Tetragonal Zn2PSe4 from first principles

This crystal was built from Cu2PSe4 (I-42m) by replacing Cu by Zn.

How was it computed?
Structure relaxed by r2SCAN in our DFT code. Relaxed separately: PBEsol (our DFT code) and r2SCAN+rVV10+SOC (our DFT code).

Computing times, on virtual CPUs of a shared AMD EPYC server
Method | k-points | One run
r2SCAN (our DFT code) | 9×9×9 | 1.8 min on 1 CPU
r2SCAN (GPAW) | 9×9×9 | not given
PBEsol (our DFT code) | 9×9×9 | 69 s on 1 CPU
MS1 (VASP) | 9×9×9 | not given
r2SCAN+rVV10+SOC (our DFT code) | 9×9×9 | 2.7 min on 2 CPUs
HSE06 (our DFT code) | 7×7×7 | 3 min on 8 CPUs
One run is the wall time to compute the 7-atom cell from scratch, at fixed geometry with those k-points, plus any analysis of its bands, orbitals and charges, which differs between methods.

A machine-learned potential finds that this structure, once disturbed, distorts and gains at least 37 meV per atom. The formation energy's elemental references include orthorhombic P. The density of states is a broadened average over interpolated bands, and can be 20% or more from the value at the Fermi level itself.

Where are the atoms?
data_Zn2PSe4
_symmetry_space_group_name_H-M 'I-42m'
_symmetry_Int_Tables_number 121
_cell_length_a 5.63
_cell_length_b 5.63
_cell_length_c 10.509
_cell_angle_alpha 90
_cell_angle_beta 90
_cell_angle_gamma 90
loop_
_atom_site_label
_atom_site_fract_x
_atom_site_fract_y
_atom_site_fract_z
P1 0 0 0
Zn1 0 0.5 0.25
Se1 0.2413 0.2413 0.3871

What does the calculation predict?
Formation energy (eV/atom): r2SCAN gives −0.357, PBEsol gives −0.270, r2SCAN+rVV10+SOC gives −0.348
Volume per atom (Å³): r2SCAN gives 23.79, PBEsol gives 22.76, r2SCAN+rVV10+SOC gives 23.24
Density of states at E_F (states/eV per atom): r2SCAN gives 0.43, PBEsol gives 0.38, r2SCAN+rVV10+SOC gives 0.40
Highest phonon at Γ (cm⁻¹): PBEsol gives 296

It has no band gap in r2SCAN, and the states at the Fermi level are mainly Se p and P s. It has none in HSE06 either.

What is known of its stability?
At 0 K, PBEsol finds it unstable, with imaginary vibration at the zone centre (down to 95i cm⁻¹).